Tetragonal TiCrMn2Rh12 from first principles

TiCrMn2Rh12 was modelled from CrMnRh6 (P4/mmm) by replacing 50% of the Cr by W in an ordered pattern, then replacing W by Ti.

Structure relaxed by r2SCAN in the program VASP. Relaxed separately: PBEsol (VASP) and the machine-learned potential PET-OMat-S.

Computing times, on virtual CPUs of a shared Intel Xeon server
Method | k-points | One run
r2SCAN (VASP) | 6×6×6 | not given
r2SCAN (GPAW) | 6×6×6 | 22 min on 8 CPUs
PBEsol (VASP) | 6×6×6 | not given
PET-OMat-S | n/a | under 1 s on 1 CPU
PBEsol+DMFT (w2dynamics) | 6×6×6 | not given
One run is the wall time to compute the 16-atom cell from scratch, at fixed geometry with those k-points, plus any analysis of its bands, orbitals and charges, which differs between methods. DMFT's k-points and times are for primitive cells, which can have fewer atoms, and one run covers its bands and all the iterations of its loop.

r2SCAN tends to overstate a metal's moments. The formation energy's elemental references include antiferromagnetic fcc Mn. The density of states is a broadened average over interpolated bands, and can be 20% or more from the value at the Fermi level itself. The spins were started parallel, and another order may lie lower.

{"space_group": "I4/mmm (No. 139)", "abc_angstrom": [7.62, 7.62, 7.606], "angles": [90, 90, 90], "sites": [["Ti", "2a", 0, 0, 0], ["Cr", "2b", 0, 0, 0.5], ["Mn", "4c", 0, 0.5, 0], ["Rh", "8h", 0.2513, 0.2513, 0], ["Rh", "16n", 0, 0.2483, 0.251]]}

Property | r2SCAN | PBEsol | PET-OMat-S
Formation energy (eV/atom) | −0.306 | −0.242 | −0.244
Spin moment per atom (μB) | 0.53 | 0.35 | n/a
Volume per atom (Å³) | 13.80 | 13.26 | 13.59
Bulk modulus (GPa) | n/a | n/a | 162
Density of states within 0.4 eV of E_F (states/eV per atom) | 1.06 | 1.01 | n/a

It has no band gap in r2SCAN, and the states at the Fermi level are mainly Rh d. Dynamical mean-field theory (PBEsol+DMFT in w2dynamics; U = 4.5 eV and J = 0.7 eV on Cr d; U = 6 eV and J = 0.76 eV on Mn d; U = 4.5 eV and J = 0.67 eV on Rh d; U = 3.7 eV and J = 0.57 eV on Ti d) describes the paramagnet at 600 K. Such results depend on U and J. The paramagnet is a metal whose carriers scatter off the localised d electrons of Mn, so no mass enhancement is given. It has unscreened d moments of up to 3.6 μB.

At 0 K, PET-OMat-S finds no imaginary vibration at the zone centre.